Relaxed structures: CdSe

In CdSe, one Cd atom in 27 was replaced by Mg or In. All runs used one cell of 54 atoms, in which the atoms and the lattice relaxed.

CdSe (Fm-3m), relaxed in r2SCAN+D4 (our DFT code):
{"group": "Fm-3m", "cell": {"a": 5.661}, "sites": [["Cd", "4a", 0, 0, 0], ["Se", "4b", 0, 0, 0.5]]}

Mg substituting for Cd in CdSe (Fm-3m), 1 in 27, relaxed in r2SCAN (our DFT code):
{"group": "Fm-3m", "cell": {"a": 17.039}, "sites": [["Cd", "24e", 0, 0, 0.3328], ["Cd", "32f", 0.1667, 0.1667, 0.3333], ["Cd", "48h", 0, 0.1665, 0.1665], ["Mg", "4a", 0, 0, 0], ["Se", "4b", 0, 0, 0.5], ["Se", "24e", 0, 0, 0.164], ["Se", "32f", 0.1667, 0.1667, 0.1667], ["Se", "48i", 0, 0.1667, 0.3333]]}

Mg substituting for Cd in CdSe (Fm-3m), 1 in 27, relaxed in PBEsol (our DFT code):
{"group": "Fm-3m", "cell": {"a": 16.866}, "sites": [["Cd", "24e", 0, 0, 0.3328], ["Cd", "32f", 0.1667, 0.1667, 0.3333], ["Cd", "48h", 0, 0.1665, 0.1665], ["Mg", "4a", 0, 0, 0], ["Se", "4b", 0, 0, 0.5], ["Se", "24e", 0, 0, 0.1644], ["Se", "32f", 0.1667, 0.1667, 0.1667], ["Se", "48i", 0, 0.1667, 0.3333]]}

Mg substituting for Cd in CdSe (Fm-3m), 1 in 27, relaxed in r2SCAN+D4 (our DFT code):
{"group": "Fm-3m", "cell": {"a": 16.965}, "sites": [["Cd", "24e", 0, 0, 0.3327], ["Cd", "32f", 0.1667, 0.1667, 0.3333], ["Cd", "48h", 0, 0.1665, 0.1665], ["Mg", "4a", 0, 0, 0], ["Se", "4b", 0, 0, 0.5], ["Se", "24e", 0, 0, 0.1639], ["Se", "32f", 0.1667, 0.1667, 0.1667], ["Se", "48i", 0, 0.1667, 0.3333]]}

Mg substituting for Cd in CdSe (Fm-3m), 1 in 27, relaxed in HSE06 (VASP):
{"group": "Fm-3m", "cell": {"a": 17.052}, "sites": [["Cd", "24e", 0, 0, 0.3327], ["Cd", "32f", 0.1667, 0.1667, 0.3333], ["Cd", "48h", 0, 0.1664, 0.1664], ["Mg", "4a", 0, 0, 0], ["Se", "4b", 0, 0, 0.5], ["Se", "24e", 0, 0, 0.1635], ["Se", "32f", 0.1667, 0.1667, 0.1667], ["Se", "48i", 0, 0.1666, 0.3334]]}

Mg substituting for Cd in CdSe (Fm-3m), 1 in 27, relaxed in HSEsol (VASP):
{"group": "Fm-3m", "cell": {"a": 16.853}, "sites": [["Cd", "24e", 0, 0, 0.3327], ["Cd", "32f", 0.1667, 0.1667, 0.3333], ["Cd", "48h", 0, 0.1665, 0.1665], ["Mg", "4a", 0, 0, 0], ["Se", "4b", 0, 0, 0.5], ["Se", "24e", 0, 0, 0.164], ["Se", "32f", 0.1667, 0.1667, 0.1667], ["Se", "48i", 0, 0.1666, 0.3334]]}

In substituting for Cd in CdSe (Fm-3m), 1 in 27, relaxed in r2SCAN (our DFT code):
{"group": "Fm-3m", "cell": {"a": 17.068}, "sites": [["Cd", "24e", 0, 0, 0.3348], ["Cd", "32f", 0.1669, 0.1669, 0.3331], ["Cd", "48h", 0, 0.1675, 0.1675], ["In", "4a", 0, 0, 0], ["Se", "4b", 0, 0, 0.5], ["Se", "24e", 0, 0, 0.1639], ["Se", "32f", 0.1664, 0.1664, 0.1664], ["Se", "48i", 0, 0.1663, 0.3337]]}

In substituting for Cd in CdSe (Fm-3m), 1 in 27, relaxed in PBEsol (our DFT code):
{"group": "Fm-3m", "cell": {"a": 16.898}, "sites": [["Cd", "24e", 0, 0, 0.3348], ["Cd", "32f", 0.1668, 0.1668, 0.3332], ["Cd", "48h", 0, 0.1674, 0.1674], ["In", "4a", 0, 0, 0], ["Se", "4b", 0, 0, 0.5], ["Se", "24e", 0, 0, 0.1646], ["Se", "32f", 0.1664, 0.1664, 0.1664], ["Se", "48i", 0, 0.1663, 0.3337]]}

In substituting for Cd in CdSe (Fm-3m), 1 in 27, relaxed in r2SCAN+D4 (our DFT code):
{"group": "Fm-3m", "cell": {"a": 16.993}, "sites": [["Cd", "24e", 0, 0, 0.3347], ["Cd", "32f", 0.1669, 0.1669, 0.3331], ["Cd", "48h", 0, 0.1675, 0.1675], ["In", "4a", 0, 0, 0], ["Se", "4b", 0, 0, 0.5], ["Se", "24e", 0, 0, 0.164], ["Se", "32f", 0.1664, 0.1664, 0.1664], ["Se", "48i", 0, 0.1663, 0.3337]]}

In substituting for Cd in CdSe (Fm-3m), 1 in 27, relaxed in HSE06 (VASP):
{"group": "Fm-3m", "cell": {"a": 17.092}, "sites": [["Cd", "24e", 0, 0, 0.3348], ["Cd", "32f", 0.1669, 0.1669, 0.3331], ["Cd", "48h", 0, 0.1675, 0.1675], ["In", "4a", 0, 0, 0], ["Se", "4b", 0, 0, 0.5], ["Se", "24e", 0, 0, 0.1631], ["Se", "32f", 0.1664, 0.1664, 0.1664], ["Se", "48i", 0, 0.1662, 0.3338]]}
